Relaxed structures: RuTiCN

Hydrostatic pressure was applied to RuTiCN. The atoms and the lattice relaxed at each pressure.

RuTiCN (P63mc), at 2 GPa, relaxed in r2SCAN (VASP):
{"group": "P6_3mc", "cell": {"a": 2.957, "c": 11.104}, "sites": [["C", "2b", "1/3", "2/3", 0.1306], ["N", "2b", "1/3", "2/3", 0.4026], ["Ru", "2a", 0, 0, 0.2282], ["Ti", "2a", 0, 0, 0.4886]]}

RuTiCN (P63mc), at 2 GPa, relaxed in PBEsol (VASP):
{"group": "P6_3mc", "cell": {"a": 2.885, "c": 11.048}, "sites": [["C", "2b", "1/3", "2/3", 0.1298], ["N", "2b", "1/3", "2/3", 0.395], ["Ru", "2a", 0, 0, 0.2354], ["Ti", "2a", 0, 0, 0.4898]]}

RuTiCN (P63mc), at 4 GPa, relaxed in r2SCAN (VASP):
{"group": "P6_3mc", "cell": {"a": 2.943, "c": 11.068}, "sites": [["C", "2b", "1/3", "2/3", 0.1303], ["N", "2b", "1/3", "2/3", 0.4013], ["Ru", "2a", 0, 0, 0.2295], ["Ti", "2a", 0, 0, 0.4889]]}

RuTiCN (P63mc), at 4 GPa, relaxed in PBEsol (VASP):
{"group": "P6_3mc", "cell": {"a": 2.872, "c": 11.03}, "sites": [["C", "2b", "1/3", "2/3", 0.1296], ["N", "2b", "1/3", "2/3", 0.394], ["Ru", "2a", 0, 0, 0.2364], ["Ti", "2a", 0, 0, 0.49]]}

RuTiCN (P63mc), at 6 GPa, relaxed in r2SCAN (VASP):
{"group": "P6_3mc", "cell": {"a": 2.929, "c": 11.039}, "sites": [["C", "2b", "1/3", "2/3", 0.13], ["N", "2b", "1/3", "2/3", 0.4002], ["Ru", "2a", 0, 0, 0.2307], ["Ti", "2a", 0, 0, 0.4892]]}

RuTiCN (P63mc), at 6 GPa, relaxed in PBEsol (VASP):
{"group": "P6_3mc", "cell": {"a": 2.861, "c": 11.015}, "sites": [["C", "2b", "1/3", "2/3", 0.1294], ["N", "2b", "1/3", "2/3", 0.3933], ["Ru", "2a", 0, 0, 0.2371], ["Ti", "2a", 0, 0, 0.4902]]}
